BeAu4Se6 (R-3m)

BeAu4Se6 was modelled from BeCu4O6 (R-3m; itself made from MgAg4O6 by substitution) by replacing Cu by Au, then replacing O by Se.

How was it computed?
We optimised the atoms and lattice with plane-wave PBE in Quantum ESPRESSO, keeping the symmetry. For comparison we relaxed it with the machine-learned potential MACE-MPA-0.

Computing times, on virtual CPUs of a shared server
Method | k-points | One run
PBE (Quantum ESPRESSO) | 5×5×5 | 2.3 min on 4 CPUs
rSCAN (VASP) | 5×5×5 | not given
MACE-MPA-0 | n/a | under 1 s on 1 CPU
One run is the wall time to compute the 11-atom cell from scratch, at fixed geometry with those k-points, plus any analysis of its bands, orbitals and charges, which differs between methods.

A machine-learned potential finds that this structure, once disturbed, distorts and gains at least 65 meV per atom. The density of states is a broadened average over interpolated bands, and can be 20% or more from the value at the Fermi level itself.

What does the calculation predict?
Property | Method and value
Formation energy (eV/atom) | PBE gives −0.076, MACE-MPA-0 gives −0.041
Volume per atom (Å³) | PBE gives 26.86, MACE-MPA-0 gives 26.76
Density of states within 0.4 eV of E_F (states/eV per atom) | PBE gives 0.34

It has no band gap in PBE, and the states at the Fermi level are mainly Se p and Au d.

What is known of its stability?
At 0 K, MACE-MPA-0 finds it unstable, with imaginary vibration at the zone centre (down to 98i cm⁻¹).

Where are the atoms?
Trigonal, R-3m (No. 166, hexagonal axes), with a = 7.759 Å, c = 17.002 Å
Be 3b (0, 0, 1/2)
Se 18h (0.1853, 0.3705, 0.0790)
Au 9e (0, 1/2, 0), 3a (0, 0, 0)